Orthorhombic TiMoNiRu5 from first principles

This crystal was modelled from TiMoNiAl5 (Pmm2; itself made from TiMoAl6 by substitution) by replacing Al by Ru.

VASP relaxed the cell in r2SCAN, with PBE PAW potentials (Ti_sv, Ni, Mo_sv, Ru_pv), a 450 eV cutoff, Gaussian smearing of 0.1 eV. A copy was also relaxed with the machine-learned potential PET-OMat-S and LDA (GPAW).

Computing times, on virtual CPUs of a shared Intel Xeon server
Method | k-points | One run
r2SCAN (VASP) | 11×11×5 | not given
LDA (GPAW) | 11×11×5 | 3.6 min on 8 CPUs
r2SCAN-L (VASP) | 11×11×5 | not given
TPSS (VASP) | 11×11×5 | not given
PET-OMat-S | n/a | under 1 s on 1 CPU
One run is the wall time to compute the 8-atom cell from scratch, at fixed geometry with those k-points, plus any analysis of its bands, orbitals and charges, which differs between methods.

The properties listed below are for a state with no moment on Ni. Optical values are for the mean permittivity over polarisations, from direct transitions, broadened by 0.1 eV or more, and lack excitons, local fields and phonons. They have a k-mesh of their own (16×16×8), which can leave them a few per cent off. Free electrons have Gaussian fillings of 0.2 eV here, and an assumed damping of 0.1 eV. In tests on known metals, the reflectance of orange or red light was typically 5 points off, but up to 30 in coloured ones such as copper and gold. In tests on known crystals, the index and extinction at 193 nm were typically 0.1 off, and at times 0.6. The density of states is a broadened average over interpolated bands, and can be 20% or more from the value at the Fermi level itself.

The crystal is orthorhombic (Pmm2). Its primitive cell in fractional coordinates:
a, b, c = 3.784, 3.797, 7.631 Å; α, β, γ = 90°, 90°, 90°
Ru 0.5 0.5 0.0034
Ru 0 0 0.4944
Ru 0.5 0 0.7561
Ru 0.5 0 0.2476
Ru 0 0.5 0.7566
Ti 0.5 0.5 0.4928
Ni 0 0.5 0.2462
Mo 0 0 0.0028

At 0 K, PET-OMat-S finds no imaginary vibration in a supercell of 32 atoms.

Property | Method and value
Formation energy (eV/atom) | r2SCAN gives −0.103, PET-OMat-S gives −0.090, LDA gives −0.101
Volume per atom (Å³) | r2SCAN gives 13.70, PET-OMat-S gives 13.91, LDA gives 13.12
Reflectance at 589 nm (%) | r2SCAN gives 70.0
Refractive index at 589 nm | r2SCAN gives 3.85
Extinction coefficient at 193 nm | r2SCAN gives 2.62
Bulk modulus (GPa) | PET-OMat-S gives 243
Density of states at E_F (states/eV per atom) | r2SCAN gives 0.85, LDA gives 0.85

It has no band gap in r2SCAN, and the states at the Fermi level are mainly Ru d.